Relaxed structures: Cs2SnCl3Br

Films of Cs2SnCl3Br with (100) faces were cut to different thicknesses. Each has the bulk's composition, and bare surfaces. The in-plane lattice was held at the bulk's, and all atoms relaxed.

Cs2SnCl3Br (I4mm), relaxed in HSE06:
{"group": "I4mm", "cell": {"a": 5.586, "c": 17.913}, "sites": [["Br", "2a", 0, 0, 0.1969], ["Cl", "2a", 0, 0, 0.5207], ["Cl", "4b", 0, 0.5, 0.3661], ["Cs", "2a", 0, 0, 0.7193], ["Cs", "2a", 0, 0, 0.9993], ["Sn", "2a", 0, 0, 0.3675]]}

The (100) surface of Cs2SnCl3Br (I4mm), 5.5 Å film, relaxed in HSE06:
14
Lattice="17.9124 0 0 0 5.5856 0 0 0 15.7499" pbc="T T F"
Cl 6.366 0 6.607
Cs 9.014 2.793 6.636
Br 12.567 2.793 6.554
Sn 15.587 2.793 6.583
Cl 15.578 0 6.737
Cs 3.838 2.793 7.028
Cl 0.39 2.793 7.139
Cl 9.346 0 8.611
Cs 12.794 0 8.722
Cl 6.622 2.793 9.013
Cs 0.058 0 9.114
Cl 15.323 2.793 9.143
Br 3.611 0 9.196
Sn 6.631 0 9.167

The (100) surface of Cs2SnCl3Br (I4mm), 5.5 Å film, relaxed in PBEsol:
14
Lattice="17.476 0 0 0 5.4941 0 0 0 15.7499" pbc="T T F"
Sn 15.194 2.747 6.543
Cl 6.22 0 6.637
Br 12.245 2.747 6.578
Cl 15.175 0 6.682
Cs 8.757 2.747 6.703
Cs 3.784 2.747 7.024
Cl 0.422 2.747 7.123
Cl 9.16 0 8.627
Cs 12.522 0 8.726
Cs 0.019 0 9.047
Cl 6.437 2.747 9.068
Cl 14.958 2.747 9.113
Br 3.507 0 9.172
Sn 6.456 0 9.207

The (100) surface of Cs2SnCl3Br (I4mm), 5.5 Å film, relaxed in r2SCAN:
14
Lattice="17.7952 0 0 0 5.5484 0 0 0 15.7499" pbc="T T F"
Sn 15.487 2.774 6.55
Cl 6.332 0 6.63
Cs 8.93 2.774 6.614
Br 12.478 2.774 6.57
Cl 15.469 0 6.737
Cs 3.833 2.774 6.984
Cl 0.398 2.774 7.138
Cl 9.296 0 8.612
Cs 12.731 0 8.766
Cl 6.571 2.774 9.013
Cs 0.032 0 9.135
Cl 15.23 2.774 9.12
Br 3.58 0 9.18
Sn 6.589 0 9.2

The (100) surface of Cs2SnCl3Br (I4mm), 8.2 Å film, relaxed in HSE06:
21
Lattice="17.9124 0 0 0 5.5856 0 0 0 18.4997" pbc="T T F"
Cl 6.521 0 6.421
Sn 15.55 2.793 6.555
Cl 15.507 0 6.764
Cs 3.845 2.793 6.811
Cs 9.044 2.793 6.8
Br 12.574 2.793 6.792
Cl 0.359 2.793 6.934
Br 3.532 0 9.25
Sn 6.556 0 9.25
Cl 9.331 0 9.25
Cs 12.938 0 9.25
Cs 17.896 0 9.25
Cl 6.482 2.793 9.25
Cl 15.441 2.793 9.25
Cl 0.359 2.793 11.566
Cl 15.507 0 11.736
Cs 3.845 2.793 11.689
Cs 9.044 2.793 11.7
Br 12.574 2.793 11.708
Sn 15.55 2.793 11.944
Cl 6.521 0 12.078

The (100) surface of Cs2SnCl3Br (I4mm), 8.2 Å film, relaxed in PBEsol:
21
Lattice="17.476 0 0 0 5.4941 0 0 0 18.4997" pbc="T T F"
Cl 6.347 0 6.449
Sn 15.172 2.747 6.571
Cl 15.113 0 6.789
Br 12.256 2.747 6.844
Cs 3.77 2.747 6.851
Cs 8.799 2.747 6.873
Cl 0.398 2.747 7.011
Br 3.437 0 9.25
Sn 6.388 0 9.25
Cl 9.163 0 9.25
Cs 12.652 0 9.25
Cs 17.436 0 9.25
Cl 6.29 2.747 9.25
Cl 15.054 2.747 9.25
Cl 0.398 2.747 11.488
Cs 3.77 2.747 11.649
Cs 8.799 2.747 11.626
Cl 15.113 0 11.71
Br 12.256 2.747 11.656
Sn 15.172 2.747 11.929
Cl 6.347 0 12.05

The (100) surface of Cs2SnCl3Br (I4mm), 8.2 Å film, relaxed in r2SCAN:
21
Lattice="17.7952 0 0 0 5.5484 0 0 0 18.4997" pbc="T T F"
Cl 6.458 0 6.423
Sn 15.453 2.774 6.555
Cl 15.398 0 6.787
Cs 3.836 2.774 6.801
Cs 8.969 2.774 6.827
Br 12.495 2.774 6.819
Cl 0.375 2.774 6.986
Br 3.511 0 9.25
Sn 6.502 0 9.25
Cl 9.298 0 9.25
Cs 12.866 0 9.25
Cs 17.776 0 9.25
Cl 6.415 2.774 9.25
Cl 15.337 2.774 9.25
Cl 0.375 2.774 11.514
Cl 15.398 0 11.713
Cs 3.836 2.774 11.699
Cs 8.969 2.774 11.673
Br 12.495 2.774 11.68
Sn 15.453 2.774 11.945
Cl 6.458 0 12.077

The (100) surface of Cs2SnCl3Br (I4mm), 11.0 Å film, relaxed in HSE06:
28
Lattice="17.9124 0 0 0 5.5856 0 0 0 21.2496" pbc="T T F"
Sn 15.584 2.793 6.401
Cl 6.419 0 6.513
Cl 15.543 0 6.623
Br 12.58 2.793 6.649
Cs 9.103 2.793 6.776
Cl 0.401 2.793 6.935
Cs 3.778 2.793 6.933
Cl 9.324 0 8.915
Cs 12.956 0 9.001
Cl 15.444 2.793 8.971
Sn 6.566 0 9.124
Cs 17.856 0 9.131
Cl 6.545 2.793 9.145
Br 3.537 0 9.24
Br 12.493 2.793 12.009
Cl 15.502 0 12.105
Cs 8.9 2.793 12.119
Sn 15.523 2.793 12.125
Cs 4 2.793 12.249
Cl 6.488 0 12.279
Cl 0.368 2.793 12.334
Cl 9.357 0 14.314
Cs 12.734 0 14.317
Cs 0.147 0 14.473
Br 3.624 0 14.601
Cl 6.586 2.793 14.627
Cl 15.375 2.793 14.737
Sn 6.628 0 14.849

The (100) surface of Cs2SnCl3Br (I4mm), 11.0 Å film, relaxed in PBEsol:
28
Lattice="17.476 0 0 0 5.4941 0 0 0 21.2496" pbc="T T F"
Sn 15.191 2.747 6.455
Cl 6.248 0 6.587
Cl 15.136 0 6.69
Br 12.266 2.747 6.749
Cs 8.834 2.747 6.921
Cl 0.427 2.747 7.033
Cs 3.742 2.747 7.029
Cl 9.156 0 9.007
Cl 15.068 2.747 9.045
Cs 12.656 0 9.076
Sn 6.4 0 9.225
Cs 17.411 0 9.16
Br 3.444 0 9.328
Cl 6.353 2.747 9.288
Br 12.182 2.747 11.921
Cl 15.091 0 11.962
Sn 15.138 2.747 12.024
Cs 8.673 2.747 12.09
Cl 6.33 0 12.204
Cl 0.418 2.747 12.243
Cs 3.918 2.747 12.174
Cl 9.165 0 14.217
Cs 12.48 0 14.22
Cs 0.096 0 14.329
Br 3.528 0 14.5
Cl 6.398 2.747 14.56
Cl 14.986 2.747 14.662
Sn 6.453 0 14.795

The (100) surface of Cs2SnCl3Br (I4mm), 11.0 Å film, relaxed in r2SCAN:
28
Lattice="17.7952 0 0 0 5.5484 0 0 0 21.2496" pbc="T T F"
Sn 15.484 2.774 6.416
Cl 6.397 0 6.551
Cl 15.439 0 6.684
Br 12.496 2.774 6.704
Cs 9.022 2.774 6.838
Cs 3.777 2.774 6.94
Cl 0.407 2.774 7.002
Cl 9.288 0 9.024
Cl 15.335 2.774 8.993
Cs 12.89 0 9.087
Sn 6.515 0 9.181
Cs 17.727 0 9.217
Cl 6.465 2.774 9.202
Br 3.509 0 9.286
Cl 15.363 0 12.048
Cs 8.829 2.774 12.032
Br 12.407 2.774 11.964
Sn 15.413 2.774 12.068
Cl 0.39 2.774 12.226
Cs 3.992 2.774 12.163
Cl 6.437 0 12.257
Cl 9.305 0 14.248
Cs 12.674 0 14.31
Cs 0.124 0 14.412
Br 3.598 0 14.546
Cl 6.541 2.774 14.565
Cl 15.294 2.774 14.698
Sn 6.586 0 14.834

The (100) surface of Cs2SnCl3Br (I4mm), 13.7 Å film, relaxed in HSE06:
35
Lattice="17.9124 0 0 0 5.5856 0 0 0 23.9995" pbc="T T F"
Cl 6.469 0 6.364
Sn 15.574 2.793 6.527
Cl 15.529 0 6.782
Cs 9.076 2.793 6.756
Br 12.589 2.793 6.789
Cs 3.808 2.793 6.907
Cl 0.373 2.793 7.026
Cl 9.336 0 9.005
Sn 6.588 0 9.09
Cs 12.91 0 9.185
Cl 6.548 2.793 9.201
Cl 15.434 2.793 9.155
Br 3.529 0 9.293
Cs 17.89 0 9.286
Cl 6.681 0 12
Cl 15.46 0 12
Cl 0.317 2.793 12
Cs 3.973 2.793 12
Cs 8.919 2.793 12
Br 12.469 2.793 12
Sn 15.49 2.793 12
Br 3.529 0 14.706
Cs 17.89 0 14.713
Cs 12.91 0 14.815
Cl 6.548 2.793 14.799
Cl 15.434 2.793 14.845
Sn 6.588 0 14.909
Cl 9.336 0 14.994
Cl 0.373 2.793 16.973
Cs 3.808 2.793 17.092
Cl 15.529 0 17.217
Cs 9.076 2.793 17.244
Br 12.589 2.793 17.211
Sn 15.574 2.793 17.472
Cl 6.469 0 17.635

The (100) surface of Cs2SnCl3Br (I4mm), 13.7 Å film, relaxed in PBEsol:
35
Lattice="17.476 0 0 0 5.4941 0 0 0 23.9995" pbc="T T F"
Cl 6.265 0 6.433
Sn 15.195 2.747 6.591
Cl 15.142 0 6.865
Cs 8.822 2.747 6.897
Br 12.276 2.747 6.892
Cs 3.753 2.747 6.999
Cl 0.406 2.747 7.164
Cl 9.167 0 9.069
Sn 6.41 0 9.155
Cl 15.049 2.747 9.218
Cs 12.627 0 9.256
Cl 6.355 2.747 9.317
Br 3.446 0 9.363
Cs 17.433 0 9.358
Cl 6.488 0 12
Cl 15.053 0 12
Cl 0.382 2.747 12
Cs 3.881 2.747 12
Cs 8.689 2.747 12
Br 12.163 2.747 12
Sn 15.116 2.747 12
Br 3.446 0 14.636
Cs 17.433 0 14.642
Cs 12.627 0 14.743
Cl 6.355 2.747 14.682
Sn 6.41 0 14.844
Cl 15.049 2.747 14.781
Cl 9.167 0 14.931
Cl 0.406 2.747 16.836
Cs 3.753 2.747 17
Cl 15.142 0 17.135
Cs 8.822 2.747 17.103
Br 12.276 2.747 17.108
Sn 15.195 2.747 17.408
Cl 6.265 0 17.567

The (100) surface of Cs2SnCl3Br (I4mm), 13.7 Å film, relaxed in r2SCAN:
35
Lattice="17.7952 0 0 0 5.5484 0 0 0 23.9995" pbc="T T F"
Cl 6.43 0 6.382
Sn 15.48 2.774 6.549
Cl 15.428 0 6.842
Cs 8.993 2.774 6.819
Br 12.506 2.774 6.845
Cs 3.814 2.774 6.922
Cl 0.385 2.774 7.107
Sn 6.531 0 9.129
Cl 9.295 0 9.105
Cs 12.843 0 9.245
Cl 15.328 2.774 9.179
Br 3.504 0 9.326
Cl 6.483 2.774 9.267
Cs 17.763 0 9.356
Cl 6.579 0 12
Cl 15.327 0 12
Cl 0.351 2.774 12
Cs 3.96 2.774 12
Cs 8.856 2.774 12
Br 12.393 2.774 12
Sn 15.388 2.774 12
Cs 17.763 0 14.644
Br 3.504 0 14.674
Cl 6.483 2.774 14.733
Cs 12.843 0 14.754
Cl 15.328 2.774 14.82
Sn 6.531 0 14.871
Cl 9.295 0 14.894
Cl 0.385 2.774 16.892
Cs 3.814 2.774 17.078
Cl 15.428 0 17.157
Cs 8.993 2.774 17.18
Br 12.506 2.774 17.154
Sn 15.48 2.774 17.45
Cl 6.43 0 17.618
